Relaxed structures: Ag3Sb

The amount of Zn in strained Ag3Sb was varied, by putting it in place of one Ag atom (site 2 of 3) in cells of 32, 16 and 8 atoms. In each cell the atoms and the lattice normal to the strained plane relaxed.

Ag3Sb (Pmm2), under -0.5% of biaxial strain in the (001) plane, relaxed in PBEsol (VASP):
{"group": "Pmm2", "cell": {"a": 3.137, "b": 4.66, "c": 5.136}, "sites": [["Ag", "1b", 0, 0.5, 0.3496], ["Ag", "1c", 0.5, 0, 0.499], ["Ag", "1d", 0.5, 0.5, 0.8263], ["Sb", "1a", 0, 0, 0.0051]]}

Zn substituting for Ag (site 2 of 3) in Ag3Sb (Pmm2), under -0.5% of biaxial strain in the (001) plane, 4.17% Zn, relaxed in PBEsol (VASP):
{"group": "Imm2", "cell": {"a": 9.319, "b": 12.549, "c": 10.258}, "sites": [["Ag", "2a", 0, 0, 0.4233], ["Ag", "2a", 0, 0, 0.9204], ["Ag", "2b", 0, 0.5, 0.421], ["Ag", "4d", 0, 0.1185, 0.1635], ["Ag", "4d", 0, 0.1239, 0.6623], ["Ag", "4d", 0, 0.2465, 0.4226], ["Ag", "4d", 0, 0.2493, 0.9251], ["Ag", "4d", 0, 0.3662, 0.1665], ["Ag", "4d", 0, 0.374, 0.6563], ["Ag", "8e", 0.247, 0.3756, 0.9998], ["Ag", "8e", 0.2493, 0.1247, 0.9974], ["Sb", "4c", 0.2417, 0.5, 0.7564], ["Sb", "4c", 0.2479, 0.5, 0.2506], ["Sb", "8e", 0.248, 0.2521, 0.7511], ["Zn", "2b", 0, 0.5, 0.9554]]}

Zn substituting for Ag (site 2 of 3) in Ag3Sb (Pmm2), under -0.5% of biaxial strain in the (001) plane, 8.33% Zn, relaxed in PBEsol (VASP):
{"group": "Fmm2", "cell": {"a": 9.319, "b": 12.549, "c": 10.301}, "sites": [["Ag", "4a", 0, 0, 0.422], ["Ag", "8c", 0, 0.1251, 0.1636], ["Ag", "8c", 0, 0.1253, 0.6578], ["Ag", "8c", 0, 0.2491, 0.9233], ["Ag", "16e", 0.2475, 0.1242, 0.9977], ["Sb", "8b", 0.25, 0.25, 0.2508], ["Sb", "8d", 0.2459, 0, 0.7545], ["Zn", "4a", 0, 0, 0.9471]]}

Zn substituting for Ag (site 2 of 3) in Ag3Sb (Pmm2), under -0.5% of biaxial strain in the (001) plane, 16.7% Zn, relaxed in PBEsol (VASP):
8
Lattice="3.1372 -4.6597 0 3.1372 4.6597 0 -3.1372 0 5.1515" pbc="T T T"
Sb 3.137 0.054 0.026
Sb 3.137 4.606 0.026
Ag 3.137 -2.33 1.787
Zn 3.137 2.33 1.963
Ag 1.569 0 2.541
Ag 4.706 0 2.541
Ag 1.518 -2.33 4.213
Ag 1.619 2.33 4.213
